Relaxed structures: BaRhF6

In BaRhF6, one F atom in 18 was replaced by O, S or Cl. All runs used one cell of 24 atoms, in which the atoms and the lattice relaxed.

O substituting for F in BaRhF6 (R-3m), 1 in 18, spin-polarized, relaxed in r2SCAN:
24
Lattice="-0.0262 0.0151 7.2214 7.4863 -0.0192 -0.0274 3.7266 6.4546 0" pbc="T T T"
Ba 7.368 0.049 0.05
F 7.431 2.805 -0.012
F 8.739 5.071 -0.012
F 5.013 1.409 0.062
F 6.1 5.084 0.07
Rh 7.429 4.317 1.184
F 8.769 3.543 2.282
F 1.287 0.786 2.392
Ba 3.763 2.131 2.396
F 6.141 3.548 2.392
F 3.689 4.947 2.392
F 7.451 5.816 2.392
F 6.163 0.745 2.519
Rh 3.803 6.411 3.657
O 5.072 5.678 4.587
F 2.449 2.889 4.716
F 7.515 1.472 4.809
Ba 7.592 4.223 4.785
F 9.935 5.665 4.809
F 3.751 0.613 4.896
F 5.071 2.899 4.896
Rh 3.715 2.158 6.004
F 2.36 1.424 7.114
F 3.673 3.699 7.114

O substituting for F in BaRhF6 (R-3m), 1 in 18, spin-polarized, relaxed in PBEsol:
24
Lattice="-0.0326 0.0188 7.1473 7.4616 -0.0213 -0.0338 3.7124 6.4301 0" pbc="T T T"
Ba 7.403 0.013 0.026
F 5.021 1.388 0.001
F 7.429 2.774 -0.008
F 6.105 5.049 0.008
F 8.737 5.039 -0.008
Rh 7.418 4.291 1.165
F 6.11 3.536 2.343
F 8.738 3.529 2.313
F 7.418 5.801 2.343
F 6.141 0.741 2.448
F 1.285 0.777 2.369
Ba 3.737 2.129 2.371
F 3.682 4.928 2.369
Rh 3.769 6.398 3.619
O 5.03 5.67 4.578
F 2.409 2.896 4.736
Ba 7.504 4.241 4.735
F 3.71 0.619 4.798
F 7.464 1.483 4.755
F 5.032 2.908 4.798
F 9.872 5.655 4.755
Rh 3.697 2.152 5.944
F 2.361 1.406 7.091
F 3.675 3.682 7.091

S substituting for F in BaRhF6 (R-3m), 1 in 18, spin-polarized, relaxed in r2SCAN:
24
Lattice="-0.0138 0.008 7.2546 7.7367 -0.1769 -0.0123 3.7152 6.4349 0" pbc="T T T"
F 7.585 2.699 0.031
F 8.886 4.952 0.031
Ba 7.463 -0.019 0.123
F 5.092 1.35 0.085
F 6.22 4.989 0.179
Rh 7.566 4.211 1.242
F 1.223 0.839 2.34
F 8.938 3.42 2.303
F 3.6 4.956 2.34
Ba 3.878 2.051 2.375
F 6.287 0.66 2.487
F 6.277 3.456 2.456
F 7.576 5.705 2.456
Rh 3.715 6.435 3.623
F 2.612 2.782 4.669
S 5.269 5.538 4.69
F 7.708 1.349 4.843
Ba 8.05 3.932 4.831
F 10.116 5.52 4.843
F 3.953 0.504 4.949
F 5.255 2.76 4.949
Rh 3.843 2.071 6.018
F 2.427 1.375 7.082
F 3.738 3.646 7.082

S substituting for F in BaRhF6 (R-3m), 1 in 18, spin-polarized, relaxed in PBEsol (doubtful):
24
Lattice="-0.1319 0.0761 7.1688 7.763 -0.331 -0.1395 3.5949 6.2265 0" pbc="T T T"
F 4.956 1.29 0.005
Ba 7.491 -0.174 0.063
F 6.02 4.826 0.211
Rh 7.459 3.995 1.093
F 8.896 3.166 2.056
Ba 3.75 1.986 2.229
F 6.464 0.419 2.435
F 1.332 0.736 2.396
F 6.242 3.197 2.362
F 3.623 4.705 2.396
F 7.542 5.449 2.362
Rh 3.721 6.154 3.693
F 2.402 2.764 4.49
Ba 7.973 3.699 4.552
F 7.758 1.13 4.748
F 10.09 5.169 4.748
F 3.554 0.461 4.783
F 4.972 2.918 4.783
S 5.272 5.258 4.766
Rh 3.576 2.086 5.872
F 2.162 1.348 6.944
F 3.509 3.68 6.944
F 7.297 2.6 7.003
F 8.586 4.834 7.003

Cl substituting for F in BaRhF6 (R-3m), 1 in 18, spin-polarized, relaxed in r2SCAN:
24
Lattice="0.0087 -0.005 7.2558 7.7191 -0.1652 0.0082 3.7165 6.4372 0" pbc="T T T"
F 7.633 2.668 0.045
F 8.939 4.93 0.045
Ba 7.495 -0.036 0.071
F 5.102 1.346 0.102
F 6.292 4.95 0.149
Rh 7.612 4.188 1.247
F 1.223 0.82 2.34
F 8.963 3.408 2.349
F 3.618 4.968 2.34
Ba 3.823 2.084 2.403
F 6.306 3.427 2.44
F 7.618 5.7 2.44
F 6.277 0.667 2.487
Rh 7.659 -0.13 3.573
F 2.592 2.795 4.743
F 7.653 1.38 4.794
Ba 7.947 3.995 4.846
Cl 5.214 5.573 4.816
F 10.065 5.557 4.794
F 3.954 0.517 4.964
F 5.245 2.754 4.964
Rh 3.855 2.066 6.055
F 2.463 1.355 7.144
F 3.774 3.627 7.144

Cl substituting for F in BaRhF6 (R-3m), 1 in 18, spin-polarized, relaxed in PBEsol:
24
Lattice="0.0256 -0.0148 7.1806 7.6918 -0.1591 0.0263 3.7081 6.4225 0" pbc="T T T"
Ba 7.484 -0.039 0.106
F 5.096 1.339 0.064
F 7.634 2.65 0.062
F 6.3 4.926 0.1
F 8.938 4.909 0.062
Rh 7.6 4.176 1.242
F 1.238 0.809 2.334
F 3.626 4.946 2.334
F 6.259 0.668 2.441
Ba 3.837 2.067 2.385
F 6.275 3.433 2.409
F 8.934 3.405 2.386
F 7.581 5.694 2.409
Rh 7.641 -0.13 3.564
F 2.575 2.795 4.731
F 7.632 1.386 4.763
Ba 7.906 3.999 4.815
F 10.032 5.543 4.763
Cl 5.207 5.557 4.802
F 3.917 0.521 4.877
F 5.215 2.77 4.877
Rh 3.849 2.06 5.994
F 2.479 1.332 7.109
F 3.794 3.61 7.109
